Relaxed structures: CdMnSSe

In CdMnSSe, the spins of the Mn atoms were started parallel, alternating in sign from one plane of Mn to the next, or absent. Indices refer to the conventional cell of the ordered crystal (Pmm2). On the tetragonal axes of the simpler crystal in which S and Se aren't told apart, (010) is of the type {100} and (110) is of the type {110}. The atoms, the lattice and the sizes of the moments relaxed in each state.

CdMnSSe (Pmm2), spins ferromagnetic, relaxed in PBEsol (VASP):
{"group": "Pmm2", "cell": {"a": 4.141, "b": 4.144, "c": 11.448}, "sites": [["Cd", "1a", 0, 0, 0.9778], ["Cd", "1d", 0.5, 0.5, 0.258], ["Mn", "1a", 0, 0, 0.5235], ["Mn", "1d", 0.5, 0.5, 0.7426], ["S", "1b", 0, 0.5, 0.6321], ["S", "1c", 0.5, 0, 0.8494], ["Se", "1b", 0, 0.5, 0.1176], ["Se", "1c", 0.5, 0, 0.3991]]}

CdMnSSe (Pmm2), spins alternating (010) planes, relaxed in PBEsol (VASP):
{"group": "Pmm2", "cell": {"a": 4.106, "b": 4.111, "c": 11.319}, "sites": [["Cd", "1a", 0, 0, 0.0253], ["Cd", "1d", 0.5, 0.5, 0.739], ["Mn", "1a", 0, 0, 0.4681], ["Mn", "1d", 0.5, 0.5, 0.2666], ["S", "1b", 0, 0.5, 0.1564], ["S", "1c", 0.5, 0, 0.368], ["Se", "1b", 0, 0.5, 0.5944], ["Se", "1c", 0.5, 0, 0.8821]]}

CdMnSSe (started in Pmm2), spins alternating (110) planes, relaxed in PBEsol (VASP):
{"group": "P2", "cell": {"a": 4.079, "b": 11.355, "c": 4.083, "beta": 91.31}, "sites": [["Cd", "1a", 0, 0.9737, 0], ["Cd", "1d", 0.5, 0.2614, 0.5], ["Mn", "1a", 0, 0.5302, 0], ["Mn", "1d", 0.5, 0.736, 0.5], ["S", "1b", 0, 0.8419, 0.5], ["S", "1c", 0.5, 0.6326, 0], ["Se", "1b", 0, 0.4064, 0.5], ["Se", "1c", 0.5, 0.1177, 0]]}

CdMnSSe (Pmm2), no spin, relaxed in PBEsol (VASP):
{"group": "Pmm2", "cell": {"a": 3.729, "b": 3.818, "c": 11.574}, "sites": [["Cd", "1a", 0, 0, 0.0385], ["Cd", "1d", 0.5, 0.5, 0.7311], ["Mn", "1a", 0, 0, 0.4544], ["Mn", "1d", 0.5, 0.5, 0.2798], ["S", "1b", 0, 0.5, 0.1814], ["S", "1c", 0.5, 0, 0.3629], ["Se", "1b", 0, 0.5, 0.5694], ["Se", "1c", 0.5, 0, 0.8825]]}
